Crystal record: Pd2AuGaSn (P3m1)

This crystal was derived from Pd2AuInSn (P3m1; itself made from Pd2AuSn2 by substitution) by replacing In by Ga.

How was it computed?
Our DFT code relaxed the cell in r2SCAN, with our DFT code's soft PAW datasets, plane waves to 500 eV, Gaussian smearing of 0.1 eV. A copy was also relaxed with PBEsol (our DFT code).

Computing times, on virtual CPUs of a shared AMD EPYC server
Method | k-points | One run
r2SCAN (our DFT code) | 10×10×7 | 43 s on 1 CPU
PBEsol (our DFT code) | 10×10×7 | 34 s on 1 CPU
r2SCAN-L (VASP) | 10×10×7 | not given
SCAN (GPAW) | 10×10×7 | not given
HSE06 (our DFT code) | 8×8×6 | 63 s on 4 CPUs
One run is the wall time to compute the 5-atom cell from scratch, at fixed geometry with those k-points, plus any analysis of its bands, orbitals and charges, which differs between methods.

A machine-learned potential finds that this structure, once disturbed, distorts and gains at least 20 meV per atom. The plasma energy is the unscreened one, from the bands' slopes on the Fermi surface, which was sampled on a fine grid of its own, and not on the k-mesh. It is not the plasmon's energy, which is shifted by transitions between bands. Among metals that have been measured, Drude fits to optical data mostly come within 10% of such values for simple and noble metals. They are up to about 40% lower for transition metals and their compounds, and lower still for strongly correlated ones. The mean over directions is a root mean square. Spin-orbit coupling can matter with Au: in tests on metals with 5d elements, it lowered the plasma energy by 5% typically and 17% at most. The product ρλ of resistivity and mean free path follows from the Fermi surface alone, which was sampled on a fine grid of its own, and not on the k-mesh. It assumes one mean free path λ for all electrons, and gives neither ρ nor λ by itself. The smaller it is, the less resistivity a thin film's or wire's surfaces add. As a guide to real films it is rough: among metals that have been measured, fits to resistivity against thickness match it for some, and are larger for most, at times tenfold. The mean over directions is a harmonic one, and can be far from the value in any one direction: here the values in the basal plane and along c differ by a factor of up to 1.8. Spin-orbit coupling can matter with Au: in tests on W and Pt, it raised ρλ by 10 to 25%.

Where are the atoms?
The crystal is trigonal (P3m1). Its primitive cell in JSON:
{"lattice_angstrom": [[4.4116, 0.0, 0.0], [-2.2058, 3.8205, 0.0], [0.0, 0.0, 5.4572]], "species": ["Pd", "Pd", "Ga", "Sn", "Au"], "fractional": [[0.0, 0.0, 0.7806], [0.6667, 0.3333, 0.5102], [0.0, 0.0, 0.2579], [0.3333, 0.6667, 0.6737], [0.6667, 0.3333, 0.0276]]}

What does the calculation predict?
Property | Method and value
Formation energy (eV/atom) | r2SCAN gives −0.316, PBEsol gives −0.350
Volume per atom (Å³) | r2SCAN gives 18.40, PBEsol gives 18.05
Drude plasma energy (mean over directions), in eV | r2SCAN gives 6.11, PBEsol gives 5.99
Resistivity times mean free path, ρλ (mean over directions), in 10⁻¹⁶ Ω m² | r2SCAN gives 11.5, PBEsol gives 11.5

It has no band gap in r2SCAN, and the states at the Fermi level are mainly Pd d, Sn p and Ga p. It has none in HSE06 either.

What is known of its stability?
At 0 K, PBEsol finds it unstable against strain.